Relaxed structures: CaMoO4

Films of CaMoO4 with (101) faces were cut to different thicknesses. Each has the bulk's composition, and bare surfaces. The in-plane lattice was held at the bulk's, and all atoms relaxed.

The (101) surface of CaMoO4 (I41/a), 4.7 Å film, relaxed in HSE06:
12
Lattice="5.2404 0 0 -2.6202 6.301 0 0 0 16.546" pbc="T T F"
O 3.454 2.612 6.133
O -0.196 6.183 6.2
Ca -0.1 4.041 6.915
Mo 2.576 1.408 7.046
O 0.94 2.019 7.457
O 1.875 4.749 7.977
O 3.365 1.157 8.569
O -0.94 3.887 9.088
Mo 2.665 4.497 9.5
Ca 0.1 1.865 9.631
O -2.424 6.024 10.346
O 1.786 3.294 10.413

The (101) surface of CaMoO4 (I41/a), 4.7 Å film, relaxed in PBEsol:
12
Lattice="5.2049 0 0 -2.6025 6.2228 0 0 0 16.546" pbc="T T F"
O 3.424 2.631 6.133
O -0.182 6.106 6.167
Ca -0.103 4.004 6.926
Mo 2.55 1.406 7.046
O 0.891 1.987 7.455
O 1.866 4.697 7.961
O 3.339 1.136 8.585
O -0.891 3.846 9.091
Mo 2.654 4.427 9.5
Ca 0.103 1.828 9.62
O 1.781 3.202 10.413
O -2.421 5.949 10.379

The (101) surface of CaMoO4 (I41/a), 4.7 Å film, relaxed in r2SCAN:
12
Lattice="5.2261 0 0 -2.613 6.2625 0 0 0 16.546" pbc="T T F"
O 3.429 2.626 6.143
O -0.192 6.143 6.179
Ca -0.093 4.016 6.905
Mo 2.557 1.401 7.057
O 0.901 1.99 7.465
O 1.882 4.73 7.95
O 3.344 1.14 8.596
O -0.901 3.879 9.081
Mo 2.669 4.469 9.489
Ca 0.093 1.854 9.641
O 1.798 3.244 10.403
O -2.421 5.99 10.367

The (101) surface of CaMoO4 (I41/a), 9.5 Å film, relaxed in HSE06:
24
Lattice="5.2404 0 0 -2.6202 6.301 0 0 0 21.2739" pbc="T T F"
O 3.71 2.019 6.382
Ca -0.025 3.788 6.81
O -0.528 6.023 6.759
O 1.984 5.045 7.299
Mo 2.675 1.181 7.513
O 1.265 2.216 7.835
O -1.317 3.617 8.662
Mo 2.639 4.817 8.886
O 3.474 0.821 9.062
O -1.834 6.227 9.629
O 1.321 4.246 9.907
Ca 0.003 2.157 10.078
Ca -0.003 5.953 11.196
O -1.321 3.865 11.367
O 1.834 1.883 11.644
O 4.387 0.988 12.212
Mo 2.602 3.294 12.388
O 1.317 4.494 12.612
O -1.265 5.895 13.439
Mo -0.055 0.628 13.761
O 3.257 3.065 13.975
O 0.528 2.087 14.515
Ca 0.025 4.322 14.464
O 1.53 6.091 14.892

The (101) surface of CaMoO4 (I41/a), 9.5 Å film, relaxed in PBEsol:
24
Lattice="5.2049 0 0 -2.6025 6.2228 0 0 0 21.2739" pbc="T T F"
O 3.685 1.952 6.396
Ca -0.047 3.715 6.83
O -0.595 5.913 6.815
O 1.921 4.994 7.283
Mo 2.65 1.143 7.568
O 1.249 2.21 7.895
O -1.34 3.52 8.655
Mo 2.597 4.761 8.881
O 3.481 0.758 9.115
O -1.789 6.163 9.621
O 1.286 4.192 9.936
Ca 0.001 2.133 10.09
Ca -0.001 5.876 11.184
O -1.286 3.818 11.338
O 1.789 1.846 11.653
O 4.327 1.029 12.159
Mo 2.608 3.249 12.393
O 1.34 4.489 12.619
O -1.249 5.799 13.379
Mo -0.048 0.644 13.706
O 3.284 3.016 13.991
Ca 0.047 4.294 14.444
O 0.595 2.097 14.459
O 1.52 6.058 14.878

The (101) surface of CaMoO4 (I41/a), 9.5 Å film, relaxed in r2SCAN:
24
Lattice="5.2261 0 0 -2.613 6.2625 0 0 0 21.2739" pbc="T T F"
O 3.687 1.957 6.386
Ca -0.048 3.735 6.803
O -0.6 5.95 6.809
O 1.929 5.021 7.281
Mo 2.65 1.145 7.555
O 1.25 2.213 7.881
O -1.346 3.555 8.646
Mo 2.611 4.789 8.875
O 3.479 0.775 9.103
O -1.808 6.194 9.62
O 1.299 4.222 9.927
Ca -0.001 2.148 10.085
Ca 0.001 5.913 11.189
O -1.299 3.839 11.347
O 1.808 1.867 11.654
O 4.36 1.023 12.171
Mo 2.615 3.271 12.399
O 1.346 4.506 12.627
O -1.25 5.847 13.393
Mo -0.037 0.653 13.719
O 3.297 3.039 13.993
O 0.6 2.11 14.465
Ca 0.048 4.326 14.471
O 1.539 6.104 14.888

The (101) surface of CaMoO4 (I41/a), 14.2 Å film, relaxed in HSE06:
36
Lattice="5.2404 0 0 -2.6202 6.301 0 0 0 26.0019" pbc="T T F"
O 3.706 2.044 6.349
O -0.524 6.042 6.712
Ca -0.033 3.807 6.786
O 1.981 5.049 7.3
Mo 2.674 1.198 7.477
O 1.261 2.232 7.812
O -1.325 3.619 8.643
Mo 2.633 4.819 8.885
O 3.477 0.829 9.016
O -1.818 6.228 9.601
O 1.304 4.269 9.916
Ca 0.017 2.168 10.019
Ca 0.004 5.917 11.194
O -1.384 3.874 11.334
O 1.856 1.897 11.655
O 4.469 1.043 12.026
Mo 2.609 3.298 12.425
O 1.341 4.484 12.707
O -1.341 5.83 13.295
Mo 0.011 0.716 13.576
O 3.392 2.97 13.976
O 0.764 2.117 14.346
O 4.004 0.14 14.668
Ca -0.004 4.398 14.808
Ca 2.604 1.845 15.983
O -1.304 6.045 16.086
O 1.818 4.087 16.401
O -0.857 3.185 16.986
Mo 2.608 5.496 17.116
O 3.945 0.394 17.359
O 1.359 1.782 18.19
Mo -0.053 2.816 18.525
O -1.981 5.265 18.702
Ca 2.653 0.207 19.216
O 0.524 4.272 19.29
O 4.155 1.969 19.653

The (101) surface of CaMoO4 (I41/a), 14.2 Å film, relaxed in PBEsol:
36
Lattice="5.2049 0 0 -2.6025 6.2228 0 0 0 26.0019" pbc="T T F"
O 3.69 1.961 6.384
Ca -0.049 3.721 6.822
O -0.584 5.92 6.787
O 1.923 4.986 7.306
Mo 2.654 1.146 7.553
O 1.251 2.213 7.888
O -1.342 3.512 8.649
Mo 2.596 4.748 8.903
O 3.482 0.752 9.095
O -1.775 6.154 9.611
Ca 0.01 2.134 10.049
O 1.273 4.197 9.963
Ca 0.002 5.836 11.202
O -1.37 3.823 11.308
O 1.807 1.844 11.669
O 4.404 1.044 12.019
Mo 2.591 3.253 12.431
O 1.326 4.462 12.723
O -1.326 5.724 13.279
Mo 0.012 0.711 13.571
O 3.403 2.92 13.983
O 0.795 2.12 14.333
O 3.972 0.14 14.694
Ca -0.002 4.35 14.8
Ca 2.592 1.83 15.952
O -1.273 5.99 16.038
O 1.775 4.033 16.391
O -0.88 3.212 16.907
Mo 2.609 5.439 17.099
O 3.944 0.452 17.353
O 1.352 1.75 18.114
Mo -0.052 2.818 18.449
O -1.923 5.201 18.696
Ca 2.651 0.243 19.18
O 0.584 4.266 19.215
O 4.118 2.003 19.618

The (101) surface of CaMoO4 (I41/a), 14.2 Å film, relaxed in r2SCAN:
36
Lattice="5.2261 0 0 -2.613 6.2625 0 0 0 26.0019" pbc="T T F"
O 3.692 1.971 6.365
Ca -0.049 3.748 6.785
O -0.591 5.964 6.773
O 1.93 5.022 7.291
Mo 2.654 1.155 7.53
O 1.253 2.224 7.863
O -1.346 3.556 8.63
Mo 2.61 4.786 8.883
O 3.481 0.777 9.074
O -1.793 6.193 9.599
O 1.289 4.234 9.943
Ca 0.009 2.156 10.036
Ca 0.003 5.878 11.196
O -1.371 3.846 11.31
O 1.826 1.871 11.66
O 4.432 1.045 12.022
Mo 2.604 3.278 12.425
O 1.336 4.482 12.72
O -1.336 5.769 13.282
Mo 0.009 0.711 13.576
O 3.407 2.944 13.98
O 0.787 2.118 14.342
O 3.984 0.143 14.692
Ca -0.003 4.373 14.806
Ca 2.604 1.833 15.965
O -1.289 6.018 16.058
O 1.793 4.059 16.403
O -0.868 3.212 16.928
Mo 2.616 5.465 17.119
O 3.959 0.433 17.372
O 1.36 1.765 18.139
Mo -0.041 2.834 18.472
O -1.93 5.229 18.711
Ca 2.662 0.241 19.217
O 0.591 4.287 19.229
O 4.147 2.018 19.637
